Relaxed structures: In2Ga2AlN5

Films of In2Ga2AlN5 with (100) faces were cut to different thicknesses. Each has the bulk's composition, and bare surfaces. Indices refer to the conventional cell of the ordered crystal (C2). On the tetragonal axes of the simpler crystal in which Ga and In aren't told apart, (100) is of the type {100}. The in-plane lattice was held at the bulk's, and all atoms relaxed.

In2Ga2AlN5 (C2), relaxed in PBEsol (VASP):
{"group": "C2", "cell": {"a": 10.335, "b": 4.676, "c": 7.324, "beta": 134.36}, "sites": [["Al", "2a", 0, 0.9965, 0], ["Ga", "4c", 0.1061, 0.5005, 0.8096], ["In", "4c", 0.2021, 0.9986, 0.6062], ["N", "2b", 0, 0.2945, 0.5], ["N", "4c", 0.0766, 0.7563, 0.2681], ["N", "4c", 0.1867, 0.224, 0.0761]]}

The (100) surface of In2Ga2AlN5 (C2), 3.7 Å film, relaxed in r2SCAN (VASP):
10
Lattice="4.6849 0 0 0 7.3281 0 0 0 15.9868" pbc="T T F"
In 2.41 6.816 6.376
N 1.709 2.466 6.765
Ga 0.125 1.527 7.272
N 2.974 1.903 7.708
Al 2.365 3.614 7.993
N 0.768 7.279 7.993
N 2.974 5.326 8.279
Ga 0.125 5.702 8.715
N 1.709 4.763 9.222
In 2.41 0.413 9.611

The (100) surface of In2Ga2AlN5 (C2), 3.7 Å film, relaxed in PBEsol (VASP):
10
Lattice="4.6762 0 0 0 7.3243 0 0 0 15.9868" pbc="T T F"
In 2.427 6.849 6.399
N 1.722 2.439 6.755
Ga 0.117 1.516 7.25
N 2.952 1.895 7.676
Al 2.343 3.613 7.993
N 0.757 7.275 7.993
N 2.952 5.33 8.311
Ga 0.117 5.709 8.737
N 1.722 4.786 9.232
In 2.427 0.376 9.588

The (100) surface of In2Ga2AlN5 (C2), 7.4 Å film, relaxed in r2SCAN (VASP):
20
Lattice="4.6849 0 0 0 7.3281 0 0 0 19.6814" pbc="T T F"
In 0.321 4.378 6.282
N 1.584 2.833 6.628
N 3.574 5.144 7.442
Ga 0.431 1.569 7.505
N 1.122 7.251 7.92
Al 2.602 3.66 8.022
N 3.706 2.249 8.613
Ga 0.169 5.846 8.773
In 2.589 0.531 9.314
N 1.471 4.434 9.353
N 3.814 6.41 10.328
In 0.246 2.984 10.367
Ga 2.511 4.997 10.908
N 1.364 1.266 11.069
Al 0.259 7.184 11.66
N 3.465 3.593 11.761
Ga 2.774 1.946 12.176
N 1.231 5.7 12.239
N 3.926 0.682 13.054
In 2.664 6.465 13.399

The (100) surface of In2Ga2AlN5 (C2), 7.4 Å film, relaxed in PBEsol (VASP):
20
Lattice="4.6762 0 0 0 7.3243 0 0 0 19.6814" pbc="T T F"
In 0.316 4.352 6.307
N 1.589 2.814 6.62
N 3.558 5.153 7.435
Ga 0.443 1.561 7.515
N 1.128 7.24 7.929
Al 2.597 3.655 8.026
N 3.703 2.237 8.612
Ga 0.161 5.844 8.773
In 2.582 0.533 9.326
N 1.46 4.436 9.354
N 3.798 6.402 10.327
In 0.244 2.98 10.356
Ga 2.499 4.994 10.908
N 1.365 1.276 11.07
Al 0.259 7.182 11.655
N 3.466 3.598 11.753
Ga 2.781 1.952 12.167
N 1.22 5.685 12.246
N 3.927 0.7 13.061
In 2.654 6.486 13.374

The (100) surface of In2Ga2AlN5 (C2), 11.1 Å film, relaxed in r2SCAN (VASP):
30
Lattice="4.6849 0 0 0 7.3281 0 0 0 23.376" pbc="T T F"
In 0.234 4.404 6.287
N 1.5 2.86 6.619
Ga 0.371 1.545 7.447
N 3.505 5.157 7.475
N 1.069 7.244 7.91
Al 2.517 3.677 8.023
N 3.614 2.226 8.533
Ga 0.116 5.856 8.796
In 2.507 0.543 9.348
N 1.426 4.44 9.4
In 0.152 2.889 10.215
N 3.767 6.442 10.344
N 1.299 1.28 11.05
Ga 2.468 5.096 10.953
N 3.437 3.565 11.688
Al 0.176 7.229 11.688
N 1.299 5.85 12.326
Ga 2.468 2.034 12.423
N 3.767 0.688 13.032
In 0.152 4.241 13.161
N 1.426 2.689 13.976
In 2.507 6.587 14.028
Ga 0.116 1.274 14.58
N 3.614 4.904 14.843
Al 2.517 3.452 15.353
N 1.069 7.214 15.466
N 3.505 1.973 15.901
Ga 0.371 5.585 15.929
N 1.5 4.27 16.757
In 0.234 2.725 17.089

The (100) surface of In2Ga2AlN5 (C2), 11.1 Å film, relaxed in PBEsol (VASP):
30
Lattice="4.6762 0 0 0 7.3243 0 0 0 23.376" pbc="T T F"
In 0.232 4.374 6.315
N 1.505 2.836 6.615
Ga 0.383 1.532 7.465
N 3.493 5.163 7.473
N 1.075 7.227 7.924
Al 2.515 3.669 8.03
N 3.611 2.211 8.537
Ga 0.108 5.85 8.802
In 2.502 0.542 9.362
N 1.418 4.436 9.406
In 0.149 2.885 10.216
N 3.753 6.43 10.345
Ga 2.46 5.087 10.951
N 1.299 1.285 11.052
N 3.43 3.563 11.688
Al 0.172 7.225 11.688
N 1.299 5.841 12.324
Ga 2.46 2.04 12.425
N 3.753 0.696 13.031
In 0.149 4.241 13.16
N 1.418 2.69 13.97
In 2.502 6.584 14.014
Ga 0.108 1.277 14.574
N 3.611 4.916 14.839
Al 2.515 3.458 15.346
N 1.075 7.223 15.452
N 3.493 1.963 15.903
Ga 0.383 5.594 15.911
N 1.505 4.29 16.761
In 0.232 2.752 17.061

The (100) surface of In2Ga2AlN5 (C2), 14.8 Å film, relaxed in r2SCAN (VASP):
40
Lattice="4.6849 0 0 0 7.3281 0 0 0 27.0706" pbc="T T F"
N 1.453 2.62 6.566
In 2.411 6.73 6.616
Ga 0.173 1.689 7.43
N 3.432 5.094 7.365
Al 2.365 3.635 7.836
N 0.87 7.292 7.973
N 3.474 2.254 8.599
Ga 4.639 5.736 8.707
N 1.287 4.406 9.315
In 2.343 0.653 9.498
In 0.01 2.94 10.236
N 3.622 6.446 10.292
Ga 2.313 5.074 10.863
N 1.12 1.315 11.122
N 3.274 3.585 11.702
Al 4.682 7.228 11.673
N 1.112 5.817 12.233
Ga 2.324 2.068 12.477
N 3.62 0.688 13.056
In 4.669 4.259 13.201
In 2.327 6.485 13.869
N 1.277 2.728 14.014
Ga 4.666 1.348 14.593
N 3.455 4.927 14.837
Al 2.34 3.516 15.398
N 0.932 7.159 15.368
N 3.462 2.101 15.949
Ga 4.655 5.67 16.207
In 2.353 0.477 16.835
N 1.28 4.299 16.779
In 0.001 2.763 17.573
N 3.629 6.339 17.756
Ga 2.297 5.008 18.364
N 1.131 1.162 18.472
N 3.213 3.452 19.098
Al 0.022 7.109 19.234
Ga 2.515 1.728 19.64
N 1.089 5.65 19.705
N 3.795 0.796 20.505
In 0.069 4.015 20.454

The (100) surface of In2Ga2AlN5 (C2), 14.8 Å film, relaxed in PBEsol (VASP):
40
Lattice="4.6762 0 0 0 7.3243 0 0 0 27.0706" pbc="T T F"
N 1.494 2.517 6.574
In 2.453 6.798 6.674
N 3.42 5.094 7.356
Ga 0.17 1.656 7.45
Al 2.356 3.62 7.832
N 0.862 7.266 8.007
N 3.471 2.245 8.613
Ga 4.622 5.71 8.712
N 1.277 4.386 9.317
In 2.335 0.65 9.519
In 0.008 2.928 10.249
N 3.606 6.426 10.294
Ga 2.302 5.06 10.863
N 1.116 1.312 11.134
N 3.262 3.579 11.707
Al 4.665 7.216 11.677
N 1.11 5.803 12.234
Ga 2.315 2.066 12.483
N 3.603 0.688 13.061
In 4.653 4.258 13.203
In 2.314 6.481 13.868
N 1.265 2.727 14.01
Ga 4.653 1.348 14.587
N 3.448 4.936 14.837
Al 2.326 3.523 15.394
N 0.924 7.16 15.364
N 3.454 2.103 15.936
Ga 4.64 5.679 16.208
In 2.346 0.487 16.821
N 1.268 4.313 16.777
In 4.673 2.764 17.552
N 3.615 6.353 17.754
Ga 2.284 5.029 18.358
N 1.133 1.17 18.457
N 3.2 3.473 19.063
Al 0.018 7.119 19.239
Ga 2.508 1.758 19.62
N 1.081 5.644 19.715
In 0.115 3.941 20.397
N 3.832 0.897 20.496
